Relaxed structures: HfZrGe2O8

In HfZrGe2O8, one Ge atom in 4 (site 1 of 2) was replaced by Al, Ga or In. All runs used one cell of 24 atoms, in which the atoms and the lattice relaxed.

Al substituting for Ge (site 1 of 2) in HfZrGe2O8 (C2), 1 in 4, spin-polarized, relaxed in r2SCAN (VASP):
24
Lattice="2.4345 -2.433 -5.2487 -2.4345 2.433 -5.2487 4.8684 4.8654 0" pbc="T T T"
Zr 2.434 2.433 -10.462
O 0.827 1.325 -9.622
O 4.042 3.54 -9.622
Hf 0.011 2.401 -7.875
Hf 4.857 2.464 -7.875
O 1.159 0.834 -7.02
O 3.71 4.032 -7.02
O -1.104 1.604 -6.13
O 3.738 1.61 -6.118
O 1.13 3.255 -6.118
O 5.972 3.261 -6.13
Zr 0 0 -5.281
Ge 2.434 2.433 -5.239
O 1.602 1.127 -4.373
O 3.266 3.739 -4.373
O -0.844 1.128 -3.488
O 4.014 1.15 -3.476
O 0.854 3.716 -3.476
O 5.712 3.737 -3.488
Ge 0.017 2.412 -2.626
Ge 4.851 2.453 -2.626
O 1.315 1.576 -1.763
O 3.553 3.289 -1.763
Al 0 0 -0.007

Al substituting for Ge (site 1 of 2) in HfZrGe2O8 (C2), 1 in 4, spin-polarized, relaxed in PBEsol (VASP) (doubtful: it relaxed to a cell whose proportions differ from the given one's by over 8%):
24
Lattice="2.4312 -2.4304 -5.2234 -2.4312 2.4304 -5.2234 4.8619 4.8603 0" pbc="T T T"
Zr 2.431 2.43 -10.408
O 0.834 1.327 -9.565
O 4.028 3.533 -9.565
Hf 0.012 2.398 -7.836
Hf 4.85 2.462 -7.836
O 1.16 0.842 -6.975
O 3.702 4.019 -6.975
O -1.1 1.592 -6.114
O 3.734 1.6 -6.097
O 1.128 3.26 -6.097
O 5.962 3.269 -6.114
Zr 0 0 -5.261
Ge 2.431 2.43 -5.212
O 1.592 1.124 -4.341
O 3.27 3.736 -4.341
O -0.849 1.129 -3.487
O 4.001 1.152 -3.47
O 0.861 3.709 -3.47
O 5.711 3.732 -3.487
Ge 0.017 2.408 -2.612
Ge 4.844 2.452 -2.612
O 1.313 1.567 -1.74
O 3.549 3.293 -1.74
Al 0 0 -0.009

Ga substituting for Ge (site 1 of 2) in HfZrGe2O8 (C2), 1 in 4, spin-polarized, relaxed in r2SCAN (VASP):
24
Lattice="2.4443 -2.4445 -5.258 -2.4443 2.4445 -5.258 4.8892 4.8896 0" pbc="T T T"
Zr 2.445 2.445 -10.486
O 0.85 1.384 -9.614
O 4.039 3.506 -9.614
Hf 0.021 2.424 -7.887
Hf 4.868 2.465 -7.887
O 1.174 0.841 -7.033
O 3.715 4.048 -7.033
O -1.058 1.593 -6.165
O 5.947 3.297 -6.165
O 3.752 1.617 -6.127
O 1.137 3.272 -6.127
Zr 0 0 -5.287
Ge 2.445 2.445 -5.248
O 1.609 1.136 -4.382
O 3.28 3.754 -4.382
O -0.855 1.133 -3.494
O 4.03 1.173 -3.483
O 0.859 3.716 -3.483
O 5.744 3.757 -3.494
Ge 0.014 2.416 -2.631
Ge 4.875 2.474 -2.631
O 1.313 1.579 -1.765
O 3.576 3.311 -1.765
Ga 0 0 -0.006

Ga substituting for Ge (site 1 of 2) in HfZrGe2O8 (C2), 1 in 4, spin-polarized, relaxed in PBEsol (VASP) (doubtful: it relaxed to a cell whose proportions differ from the given one's by over 8%):
24
Lattice="2.44 -2.4405 -5.2339 -2.44 2.4405 -5.2339 4.8802 4.8813 0" pbc="T T T"
Zr 2.44 2.441 -10.437
O 0.854 1.377 -9.563
O 4.026 3.504 -9.563
Hf 0.02 2.421 -7.851
Hf 4.861 2.46 -7.851
O 1.171 0.848 -6.99
O 3.709 4.033 -6.99
O -1.061 1.582 -6.145
O 3.746 1.606 -6.109
O 1.134 3.275 -6.109
O 5.941 3.299 -6.145
Zr 0 0 -5.265
Ge 2.44 2.441 -5.223
O 1.598 1.132 -4.352
O 3.282 3.75 -4.352
O -0.856 1.128 -3.488
O 4.017 1.171 -3.479
O 0.863 3.711 -3.479
O 5.736 3.754 -3.488
Ge 0.014 2.412 -2.617
Ge 4.867 2.469 -2.617
O 1.316 1.574 -1.747
O 3.564 3.307 -1.747
Ga 0 0 -0.008

In substituting for Ge (site 1 of 2) in HfZrGe2O8 (C2), 1 in 4, spin-polarized, relaxed in r2SCAN (VASP):
24
Lattice="2.4756 -2.4809 -5.2674 -2.4756 2.4809 -5.2674 4.9537 4.9643 0" pbc="T T T"
Zr 2.477 2.482 -10.487
O 0.916 1.539 -9.574
O 4.037 3.425 -9.574
Hf 0.067 2.481 -7.895
Hf 4.887 2.483 -7.895
O 1.242 0.855 -7.05
O 3.712 4.109 -7.05
O -0.945 1.566 -6.247
O 5.899 3.399 -6.247
O 3.8 1.644 -6.129
O 1.153 3.32 -6.129
Zr 0 0 -5.319
Ge 2.477 2.482 -5.244
O 1.625 1.159 -4.389
O 3.329 3.805 -4.389
O -0.909 1.176 -3.535
O 4.065 1.264 -3.482
O 0.889 3.7 -3.482
O 5.863 3.788 -3.535
Ge 0.014 2.414 -2.641
Ge 4.939 2.55 -2.641
O 1.283 1.552 -1.74
O 3.67 3.413 -1.74
In 0 0 -0.002

In substituting for Ge (site 1 of 2) in HfZrGe2O8 (C2), 1 in 4, spin-polarized, relaxed in PBEsol (VASP) (doubtful: it relaxed to a cell whose proportions differ from the given one's by over 8%):
24
Lattice="2.4694 -2.4757 -5.245 -2.4694 2.4757 -5.245 4.9451 4.9578 0" pbc="T T T"
Zr 2.473 2.479 -10.445
O 0.921 1.533 -9.525
O 4.024 3.425 -9.525
Hf 0.064 2.48 -7.86
Hf 4.881 2.478 -7.86
O 1.239 0.866 -7.009
O 3.706 4.092 -7.009
O -0.947 1.556 -6.228
O 5.892 3.402 -6.228
O 3.794 1.632 -6.112
O 1.152 3.326 -6.112
Zr 0 0 -5.298
Ge 2.473 2.479 -5.221
O 1.613 1.154 -4.361
O 3.332 3.804 -4.361
O -0.911 1.167 -3.525
O 4.051 1.265 -3.483
O 0.894 3.693 -3.483
O 5.856 3.79 -3.525
Ge 0.013 2.411 -2.63
Ge 4.932 2.547 -2.63
O 1.288 1.551 -1.725
O 3.657 3.407 -1.725
In 0 0 -0.001
